Ti3TaW4 (Cmm2)

The starting structure is that of W (Im-3m), with 3/8 of the W replaced by Ti and 1/8 of the W replaced by Ta in one ordered arrangement.

How was it computed?
The geometry is from r2SCAN (our DFT code, 500 eV cutoff) under symmetry constraints. Single-point runs followed with the hybrid HSE06 (our DFT code). Values from PBEsol (our DFT code) and the machine-learned potential MACE-MPA-0 follow a separate relaxation.

Computing times, on virtual CPUs of a shared AMD EPYC server
Method | k-points | One run
r2SCAN (our DFT code) | 16×16×2 | 95 s on 2 CPUs
r2SCAN (GPAW) | 16×16×2 | not given
PBEsol (our DFT code) | 16×16×2 | 2 min on 1 CPU
r2SCAN+SOC (our DFT code) | 16×16×2 | 2.2 min on 4 CPUs
HSE06 (our DFT code) | 15×15×2 | 2.8 min on 8 CPUs
HISS (our DFT code) | 15×15×2 | 2.5 min on 8 CPUs
MACE-MPA-0 | n/a | under 1 s on 1 CPU
One run is the wall time to compute the 8-atom cell from scratch, at fixed geometry with those k-points, plus any analysis of its bands, orbitals and charges, which differs between methods.

HSE06 tends to make a metal's bands too wide and its moments too large, so a GGA is often nearer to measurement. The density of states is a broadened average over interpolated bands, and can be 20% or more from the value at the Fermi level itself.

Where are the atoms?
The crystal is orthorhombic (Cmm2). Its primitive cell in extended XYZ format, in Å:
8
Lattice="1.5933 -2.2674 0 1.5933 2.2674 0 0 0 18.0332" pbc="T T T"
Ti 1.593 0 15.665
Ti 1.593 0 11.242
Ti 0 0 4.568
Ta 0 0 0.04
W 0 0 13.456
W 0 0 8.995
W 1.593 0 6.813
W 1.593 0 2.336

What does the calculation predict?
Formation energy (eV/atom): r2SCAN gives 0.006, PBEsol gives −0.016, MACE-MPA-0 gives −0.015
Volume per atom (Å³): r2SCAN gives 16.29, PBEsol gives 15.94, MACE-MPA-0 gives 16.42
Bulk modulus (GPa): PBEsol gives 217, MACE-MPA-0 gives 187
Density of states at E_F (states/eV per atom): r2SCAN gives 1.13, HSE06 gives 0.89, PBEsol gives 1.17
Shear modulus (GPa): PBEsol gives 72, MACE-MPA-0 gives 61
Debye temperature from elasticity (K): PBEsol gives 305, MACE-MPA-0 gives 280
Highest phonon at Γ (cm⁻¹): PBEsol gives 245, MACE-MPA-0 gives 222

It has no band gap in r2SCAN, and the states at the Fermi level are mainly Ti d and W d. It has none in HSE06 or HISS either.

What is known of its stability?
At 0 K, PBEsol finds no imaginary vibration at the zone centre.